Sc2In3Ga2N7 (I4mm)

The starting structure is that of ScN (Fm-3m), with 3/7 of the Sc replaced by In and 2/7 of the Sc replaced by Ga in one ordered arrangement.

VASP relaxed the cell in r2SCAN, with PBE PAW potentials (N, Sc_sv, Ga_d, In_d), a 520 eV cutoff, Gaussian smearing of 0.1 eV. That geometry also served for the hybrid HSE06 (VASP). A copy was also relaxed with PBEsol (VASP).

Computing times, on virtual CPUs of a shared Intel Xeon server
Method | k-points | One run
r2SCAN (VASP) | 10×10×10 | 3.6 min on 16 CPUs
PBEsol (VASP) | 10×10×10 | 3.1 min on 8 CPUs
HSE06 (VASP) | 5×5×5 | 2.9 h on 16 CPUs
One run is the wall time to compute the 14-atom cell from scratch, at fixed geometry with those k-points, plus any analysis of its bands, orbitals and charges, which differs between methods. Semilocal runs correct the energies, forces and stresses of HSE06 (VASP) for a coarse k-mesh, and a single run's time leaves them out.

A machine-learned potential finds that this structure, once disturbed, distorts and gains at least 29 meV per atom. The HSE06 k-mesh is coarse, which can put its gap about 0.05 eV off. The density of states is a broadened average over interpolated bands, and can be 20% or more from the value at the Fermi level itself.

The crystal is tetragonal, I4mm (No. 107), with a = 3.201 Å, c = 31.491 Å. Its sites are N 2a (0, 0, 0.0675), 2a (0, 0, 0.6423), 2a (0, 0, 0.2199), 2a (0, 0, 0.7883), 2a (0, 0, 0.3596), 2a (0, 0, 0.9285), 2a (0, 0, 0.4967); Sc 2a (0, 0, 0.9957), 2a (0, 0, 0.5677); Ga 2a (0, 0, 0.2877), 2a (0, 0, 0.4284); In 2a (0, 0, 0.1417), 2a (0, 0, 0.7176), 2a (0, 0, 0.8584).

At 0 K, the machine-learned potential PET-OMat-S finds it unstable, with imaginary vibration at the zone centre (down to 174i cm⁻¹).

Property | r2SCAN | HSE06 | PBEsol
Band gap (eV) | 0.46 | 1.17 | 0.00
Formation energy (eV/atom) | −0.595 | n/a | −0.520
Volume per atom (Å³) | 11.52 | n/a | 11.40
Density of states within 0.4 eV of E_F (states/eV per atom) | n/a | n/a | 0.08

In r2SCAN the valence edge is mainly N p; the conduction edge is mainly Sc d.